Relaxed structures: AuAgTe4

One point defect at a time was put into AuAgTe4: Ag vacancy; Te vacancy (3-fold site); Ag interstitial. The perfect cell has 24 atoms. Its lattice was held, and the atoms relaxed.

A neutral Te vacancy (3-fold site) in AuAgTe4 (P2/c), 24-atom cell, relaxed in PBEsol (VASP):
23
Lattice="0 -8.7325 0 8.849 0 -0.0333 3.1929 4.3662 8.3409" pbc="T T T"
Au 8.831 -0.031 -0.029
Te 6.957 -6.212 0.427
Te 6.997 -1.974 0.475
Te 5.041 -4.562 1.699
Te 4.937 -0.231 1.703
Ag 2.978 -6.564 2.068
Ag 2.917 -2.139 2.097
Te 1.179 -4.277 2.403
Te 9.801 0.033 2.477
Te 7.932 -1.993 3.741
Au 5.993 -4.34 4.174
Au 5.98 -0.11 4.164
Te 3.93 -2.456 4.649
Te 4.192 1.924 4.561
Te 10.953 -4.306 5.839
Te 11.043 0.186 5.788
Ag 9.032 -2.162 6.272
Ag 8.983 2.136 6.313
Te 7.136 -4.437 6.536
Te 7.102 0.079 6.566
Te 5.183 2.007 7.8
Te 5 -2.419 7.913
Au 3.284 0.032 8.284

A neutral Ag interstitial in AuAgTe4 (P2/c), 24-atom cell, relaxed in PBEsol (VASP):
25
Lattice="0 -8.7325 0 8.849 0 -0.0333 3.1929 4.3662 8.3409" pbc="T T T"
Te 6.82 -5.992 0.207
Te 6.93 -1.939 0.418
Te 4.941 -4.419 1.713
Te 4.869 -0.167 1.655
Ag 3.01 -6.572 2.077
Ag 3.01 -2.284 2.077
Ag 7.435 0.891 2.06
Te 1.08 -4.419 2.44
Te 1.152 -0.167 2.498
Te 7.94 -1.939 3.703
Te 8.05 -5.992 3.914
Au 6.004 -4.301 4.203
Au 5.923 -0.118 4.205
Te 4.056 -2.498 4.621
Te 4.106 1.88 4.569
Te 11.051 0.11 5.735
Te 11.023 -4.323 5.824
Ag 9.019 -2.313 6.145
Ag 9.044 2.054 6.316
Te 7.04 0.043 6.638
Te 7.012 -4.256 6.726
Te 5.108 -2.486 7.925
Te 5.158 1.868 7.874
Au 3.21 0.065 8.292
Au 3.29 4.248 8.29
